Computed properties of SbBN2 (Amm2)

SbBN2 was derived from AlBN2 (Amm2; itself made from BN by substitution) by replacing Al by Sb.

Method
rVV10: plane-wave DFT, gave the structure
r2SCAN: meta-GGA DFT, at the rVV10 geometry

Computing times, on virtual CPUs of a shared Intel Xeon (Granite Rapids) server
Method | k-points | One run
rVV10 | 12×12×5 | 2.6 min on 2 CPUs
r2SCAN | 12×12×5 | 4.4 min on 1 CPU
HSE03 | 7×7×3 | 4.1 min on 8 CPUs
One run is the wall time to compute the 12-atom cell from scratch, at fixed geometry with those k-points, plus any analysis of its bands, orbitals and charges, which differs between methods.

An atom moved by 1.1 Å as the cell relaxed, so its bonds may not be those that it was built with. The cell's proportions changed by 34% as it relaxed. A machine-learned potential finds that this structure, once disturbed, distorts and gains at least 353 meV per atom. The density of states is a broadened average over interpolated bands, and can be 20% or more from the value at the Fermi level itself. The geometry comes from the rVV10 functional, which tends to make lattice constants too large, by up to about 3%.

Structure
The crystal is orthorhombic (Amm2). Its primitive cell in extended XYZ format, in Å:
12
Lattice="0 2.8203 0 0 -1.4101 -9.5221 -6.2232 0 0" pbc="T T T"
B 0 0 -0.553
B -3.112 0 -3.947
B 0 1.41 -2.823
N 0 1.41 -8.653
N -3.112 0 -8.209
N 0 0 -3.374
N -3.112 1.41 -4.563
N 0 1.41 -1.269
N -3.112 0 -2.508
Sb -3.112 1.41 -6.737
Sb 0 0 -7.128
Sb -3.112 1.41 -1.021

Stability
In rVV10 it is unstable against its elements.

Properties
Property | Method and value
Formation energy (eV/atom) | rVV10 gives 0.286
Volume per atom (Å³) | rVV10 gives 13.93
Density of states within 0.4 eV of E_F (states/eV per atom) | rVV10 gives 0.40, r2SCAN gives 0.36

It has no band gap in rVV10, and the states at the Fermi level are mainly N p.